Crystal record: PbPdHfO4 (I4mm)

The starting structure is that of La2NiO4 (I4/mmm), with La replaced by equal parts of Pb and Hf and Ni replaced by Pd in one ordered arrangement.

Method
Our DFT code relaxed the cell in rVV10, with our DFT code's soft PAW datasets, plane waves to 420 eV, Gaussian smearing of 0.1 eV. That geometry also served for the hybrid HSE06 (VASP) and SCAN (VASP).

Computing times, on virtual CPUs of a shared Intel Xeon (Granite Rapids) server
Method | k-points | One run
rVV10 (our DFT code) | 9×9×9 | 1.8 min on 1 CPU
SCAN (VASP) | 9×9×9 | not given
HSE06 (VASP) | 5×5×5 | not given
One run is the wall time to compute the 7-atom cell from scratch, at fixed geometry with those k-points, plus any analysis of its bands, orbitals and charges, which differs between methods.

A machine-learned potential finds that this structure, once disturbed, distorts and gains at least 320 meV per atom. Spin-orbit coupling is left out of the properties listed below, though the crystal holds Pb. The geometry comes from the rVV10 functional, which tends to make lattice constants too large, by up to about 3%.

Structure
The crystal is tetragonal (I4mm). Its primitive cell in extended XYZ format, in Å:
7
Lattice="-3.7216 0 0 0 3.7216 0 1.8608 -1.8608 -7.2423" pbc="T T T"
O -1.861 1.861 -3.941
O 0 0 -2.582
O -1.861 0 -0.679
O 0 1.861 -0.679
Pd -1.861 1.861 -7.186
Hf -1.861 1.861 -1.923
Pb 0 0 -4.738

Pd has 4 O at 2.00 Å; Pb has 5 O at 2.16 to 2.75 Å.

Properties
Property | Method and value
Band gap (eV) | rVV10 gives 0.13, HSE06 gives 1.60, SCAN gives 0.35
Formation energy (eV/atom) | rVV10 gives −1.689
Volume per atom (Å³) | rVV10 gives 14.33

The rVV10 gap is so narrow that the bands may be crossed or inverted. The hybrid HSE06@PBE in the program GPAW has no result, as it needs a gap in the underlying bands, and they have none.

Stability
At 0 K, rVV10 finds a vibration that is very soft or unstable.